Relaxed structures: Fe2Ni7

One point defect at a time was put into Fe2Ni7: Fe vacancy; Ni-on-Fe antisite; Ni vacancy (next to 6 Fe and 6 Ni). The perfect cell has 27 atoms. Its lattice was held, and the atoms relaxed.

A neutral Fe vacancy in Fe2Ni7 (P-31m), 27-atom cell, spin-polarized, relaxed in r2SCAN:
{"group": "R32", "cell": {"a": 7.464, "c": 18.159}, "sites": [["Fe", "6c", 0, 0, 0.1659], ["Fe", "9e", 0, 0.3091, 0.5], ["Ni", "9e", 0, 0.6604, 0.5], ["Ni", "18f", 0.1053, 0.8842, 0.3891], ["Ni", "18f", 0.1063, 0.2218, 0.7239], ["Ni", "18f", 0.1098, 0.223, 0.0561]]}

A neutral Fe vacancy in Fe2Ni7 (P-31m), 27-atom cell, spin-polarized, relaxed in PBEsol:
{"group": "R32", "cell": {"a": 7.397, "c": 18.073}, "sites": [["Fe", "6c", 0, 0, 0.166], ["Fe", "9e", 0, 0.3156, 0.5], ["Ni", "9e", 0, 0.6624, 0.5], ["Ni", "18f", 0.107, 0.2214, 0.7236], ["Ni", "18f", 0.1073, 0.8866, 0.3895], ["Ni", "18f", 0.1099, 0.2226, 0.0561]]}

A neutral Ni-on-Fe antisite in Fe2Ni7 (P-31m), 27-atom cell, spin-polarized, relaxed in r2SCAN:
{"group": "R32", "cell": {"a": 7.464, "c": 18.159}, "sites": [["Fe", "6c", 0, 0, 0.1662], ["Fe", "9e", 0, 0.3256, 0.5], ["Ni", "3b", 0, 0, 0.5], ["Ni", "9e", 0, 0.664, 0.5], ["Ni", "18f", 0.1079, 0.2212, 0.7233], ["Ni", "18f", 0.1088, 0.2212, 0.0559], ["Ni", "18f", 0.1096, 0.8878, 0.3885]]}

A neutral Ni-on-Fe antisite in Fe2Ni7 (P-31m), 27-atom cell, spin-polarized, relaxed in PBEsol:
{"group": "R32", "cell": {"a": 7.397, "c": 18.073}, "sites": [["Fe", "6c", 0, 0, 0.1662], ["Fe", "9e", 0, 0.3276, 0.5], ["Ni", "3b", 0, 0, 0.5], ["Ni", "9e", 0, 0.6648, 0.5], ["Ni", "18f", 0.1085, 0.2214, 0.7233], ["Ni", "18f", 0.1091, 0.2214, 0.056], ["Ni", "18f", 0.1104, 0.8884, 0.3887]]}

A neutral Ni vacancy (next to 6 Fe and 6 Ni) in Fe2Ni7 (P-31m), 27-atom cell, spin-polarized, relaxed in r2SCAN:
{"group": "R-3m", "cell": {"a": 7.464, "c": 18.159}, "sites": [["Fe", "18f", 0, 0.3293, 0], ["Ni", "6c", 0, 0, 0.334], ["Ni", "18h", 0.1067, 0.5534, 0.2226], ["Ni", "18h", 0.1088, 0.5544, 0.8894], ["Ni", "18h", 0.111, 0.5555, 0.5575]]}

A neutral Ni vacancy (next to 6 Fe and 6 Ni) in Fe2Ni7 (P-31m), 27-atom cell, spin-polarized, relaxed in PBEsol:
{"group": "R-3m", "cell": {"a": 7.397, "c": 18.073}, "sites": [["Fe", "18f", 0, 0.3304, 0], ["Ni", "6c", 0, 0, 0.3335], ["Ni", "18h", 0.1082, 0.5541, 0.2228], ["Ni", "18h", 0.1096, 0.5548, 0.8891], ["Ni", "18h", 0.1109, 0.2219, 0.8911]]}
